Crystal record: Cd3AsCl2Br (Pm)

The starting structure is a calculated one, made by putting other elements into a structure from the Materials Project or the Crystallography Open Database and relaxing it with the learned potential PET-OMat.

How was it computed?
VASP relaxed the cell in PBEsol, with PBE PAW potentials (Cl, As, Br, Cd), a 500 eV cutoff, Gaussian smearing of 0.1 eV. That geometry also served for the hybrid HSE06 (VASP) and r2SCAN (VASP). A copy was also relaxed with the machine-learned potential MACE-MPA-0.

Computing times, on virtual CPUs of a shared AMD EPYC server
Method | k-points | One run
PBEsol (VASP) | 6×9×5 | 4.3 min on 2 CPUs
r2SCAN (VASP) | 6×9×5 | 4.7 min on 6 CPUs
v2-sregTM (VASP) | 6×9×5 | 3.4 min on 2 CPUs
B3LYP (VASP) | 3×5×3 | 3 min on 16 CPUs
HSE06 (VASP) | 3×5×3 | 6.1 min on 16 CPUs
MACE-MPA-0 | n/a | under 1 s on 1 CPU
One run is the wall time to compute the 7-atom cell from scratch, at fixed geometry with those k-points, plus any analysis of its bands, orbitals and charges, which differs between methods.

The formation energy's elemental references include the Br2 molecule.

Where are the atoms?
The crystal is monoclinic (Pm). Its primitive cell in POSCAR format:
Cd3AsCl2Br
1.0
6.9988 0 0.4071
0 4.453 0
0.3618 0 7.3904
Cl As Br Cd
2 1 1 3
Direct
0.3822 0 0.9371
0.3255 0.5 0.3716
0.8401 0 0.3266
0.9298 0.5 0.8201
0.0274 0 0.0133
0.4987 0 0.2436
0.9416 0.5 0.4506

What is known of its stability?
At 0 K, MACE-MPA-0 finds no imaginary vibration in a supercell of 56 atoms.

What does the calculation predict?
Property | Method and value
Band gap (eV) | PBEsol gives 0.72, HSE06 gives 1.64, r2SCAN gives 1.16
Formation energy (eV/atom) | PBEsol gives −0.669, MACE-MPA-0 gives −0.777
Volume per atom (Å³) | PBEsol gives 32.81, MACE-MPA-0 gives 35.29
Bulk modulus (GPa) | MACE-MPA-0 gives 17
Harmonic-mean electron mass (m_e) | PBEsol gives 0.150
Harmonic-mean hole mass (m_e) | PBEsol gives 0.22

In PBEsol the gap is direct; the valence edge is mainly As p; the conduction edge is mainly Cd s and As s.